Crystal record: HfSnS2Se2 (C2)

The starting structure is that of SnS2 (I-42d), with half of the Sn replaced by Hf and half of the S replaced by Se in one ordered arrangement.

Method
The geometry is from PBEsol (VASP, 450 eV cutoff) under symmetry constraints. Single-point runs followed with G0W0@PBE (VASP). Values from the machine-learned potential PET-OMat-S follow a separate relaxation.

Computing times, on virtual CPUs of a shared server
Method | k-points | One run
PBEsol (VASP) | 5×5×6 | not given
GLLB-SC (GPAW) | 5×5×6 | 98 s on 2 CPUs
HSEsol (VASP) | 3×3×4 | not given
G0W0@PBE (VASP) | 2×2×3 | not given
PET-OMat-S | n/a | under 1 s on 1 CPU
One run is the wall time to compute the 6-atom cell from scratch, at fixed geometry with those k-points, plus any analysis of its bands, orbitals and charges, which differs between methods.

The G0W0@PBE k-mesh misses a band edge, which was reached by a step of 0.25 eV along the PBEsol bands. The formation energy's elemental references include the S8 molecule.

Structure
{"space_group": "C2 (No. 5)", "abc_angstrom": [8.116, 10.579, 5.709], "angles": [90, 134.56, 90], "sites": [["S", "4c", 0.252, 0.3803, 0.4968], ["Se", "4c", 0.2504, 0.6219, 0.0263], ["Sn", "2b", 0, 0.7504, 0.5], ["Hf", "2a", 0, 0.9952, 0]]}

Hf has 2 S at 2.38 and 2 Se at 2.52 Å; Sn has 2 S at 2.43 and 2 Se at 2.54 Å.

Properties
Band gap (eV): PBEsol gives 0.98, G0W0@PBE gives 2.09
Formation energy (eV/atom): PBEsol gives −0.651, PET-OMat-S gives −0.711
Volume per atom (Å³): PBEsol gives 29.10, PET-OMat-S gives 32.93
Bulk modulus (GPa): PBEsol gives 12, PET-OMat-S gives 9
Harmonic-mean electron mass (m_e): PBEsol gives 0.598
Harmonic-mean hole mass (m_e): PBEsol gives 0.80

In PBEsol the gap is indirect; the valence edge is mainly Se p; the conduction edge is mainly Hf d and Sn s.

Stability
At 0 K, PBEsol finds no imaginary vibration at the zone centre.